Crystal record: WInO4 (I41/a)

This crystal was derived from WAlO4 (C2/m) by rearranging the Al and W atoms into a pattern of space group Cc, then replacing Al by In.

We optimised the atoms and lattice with plane-wave r2SCAN in VASP, keeping the symmetry. For comparison we relaxed it with the machine-learned potential CHGNet 0.3.0.

Computing times, on virtual CPUs of a shared Intel Xeon server
Method | k-points | One run
r2SCAN (VASP) | 6×6×6 | 3.1 min on 16 CPUs
CHGNet 0.3.0 | n/a | under 1 s on 1 CPU
One run is the wall time to compute the 24-atom cell from scratch, at fixed geometry with those k-points, plus any analysis of its bands, orbitals and charges, which differs between methods.

The density of states is a broadened average over interpolated bands, and can be 20% or more from the value at the Fermi level itself.

The crystal is tetragonal, I41/a (No. 88, origin choice 1), with a = 9.481 Å, c = 6.491 Å. Its sites are O 16f (0.150, 0.085, 0.148), 16f (0.349, 0.393, 0.097); In 8c (0, 1/4, 0.125); W 8d (1/4, 0, 0.375).

Method | Formation energy (eV/atom) | Volume per atom (Å³) | Bulk modulus (GPa) | Density of states within 0.4 eV of E_F (states/eV per atom)
r2SCAN | −2.022 | 12.16 | n/a | 0.39
CHGNet 0.3.0 | n/a | 12.77 | 145 | n/a

It has no band gap in r2SCAN, and the states at the Fermi level are mainly W d.

At 0 K, CHGNet 0.3.0 finds no imaginary vibration in a supercell of 48 atoms.